Relaxed structures: Co4GeSi3

In Co4GeSi3, every Co atom was replaced by Ni or Ru. Each began in the structure of Co4GeSi3, and the atoms and the lattice relaxed within its symmetry.

Co4GeSi3 (R3), relaxed in revTPSS (VASP):
{"group": "R3", "cell": {"a": 6.248, "c": 7.708}, "sites": [["Co", "3a", 0, 0, 0.8512], ["Co", "9b", 0.0948, 0.6898, 0.0503], ["Ge", "3a", 0, 0, 0.156], ["Si", "9b", 0.0431, 0.2685, 0.614]]}

Co4GeSi3 (R3), relaxed in revPBE (SIESTA):
{"group": "R3", "cell": {"a": 6.355, "c": 7.868}, "sites": [["Co", "3a", 0, 0, 0.8516], ["Co", "9b", 0.0933, 0.6865, 0.0503], ["Ge", "3a", 0, 0, 0.1558], ["Si", "9b", 0.0442, 0.2684, 0.6139]]}

Ni4GeSi3 (R3), relaxed in revTPSS (VASP):
{"group": "R3", "cell": {"a": 6.349, "c": 7.875}, "sites": [["Ge", "3a", 0, 0, 0.1524], ["Ni", "3a", 0, 0, 0.8467], ["Ni", "9b", 0.0967, 0.6918, 0.0523], ["Si", "9b", 0.0399, 0.2674, 0.6147]]}

Ni4GeSi3 (R3), relaxed in revPBE (SIESTA):
{"group": "R3", "cell": {"a": 6.467, "c": 8.066}, "sites": [["Ge", "3a", 0, 0, 0.1525], ["Ni", "3a", 0, 0, 0.8453], ["Ni", "9b", 0.0956, 0.6892, 0.0529], ["Si", "9b", 0.041, 0.267, 0.6145]]}

Ru4GeSi3 (R3), relaxed in revTPSS (VASP):
{"group": "R3", "cell": {"a": 6.653, "c": 8.247}, "sites": [["Ge", "3a", 0, 0, 0.1596], ["Ru", "3a", 0, 0, 0.8647], ["Ru", "9b", 0.0866, 0.6747, 0.0458], ["Si", "9b", 0.049, 0.2717, 0.6128]]}

Ru4GeSi3 (R3), relaxed in revPBE (SIESTA):
{"group": "R3", "cell": {"a": 6.758, "c": 8.406}, "sites": [["Ge", "3a", 0, 0, 0.161], ["Ru", "3a", 0, 0, 0.8684], ["Ru", "9b", 0.0832, 0.6686, 0.0448], ["Si", "9b", 0.0518, 0.2732, 0.6121]]}

Ru4GeSi3 (R3), held on the lattice of Co4GeSi3, relaxed in PBE (VASP):
{"group": "R3", "cell": {"a": 6.323, "c": 7.803}, "sites": [["Ge", "3a", 0, 0, 0.1561], ["Ru", "3a", 0, 0, 0.8558], ["Ru", "9b", 0.093, 0.6861, 0.0486], ["Si", "9b", 0.0439, 0.2697, 0.6141]]}

Ru4GeSi3 (R3), held on the lattice of Co4GeSi3, relaxed in revTPSS (VASP):
{"group": "R3", "cell": {"a": 6.249, "c": 7.709}, "sites": [["Ge", "3a", 0, 0, 0.1556], ["Ru", "3a", 0, 0, 0.8546], ["Ru", "9b", 0.094, 0.688, 0.049], ["Si", "9b", 0.0429, 0.2692, 0.6143]]}

Ru4GeSi3 (R3), held on the lattice of Co4GeSi3, relaxed in revPBE (SIESTA):
{"group": "R3", "cell": {"a": 6.355, "c": 7.869}, "sites": [["Ge", "3a", 0, 0, 0.156], ["Ru", "3a", 0, 0, 0.8558], ["Ru", "9b", 0.0927, 0.6855, 0.0487], ["Si", "9b", 0.0444, 0.2698, 0.614]]}
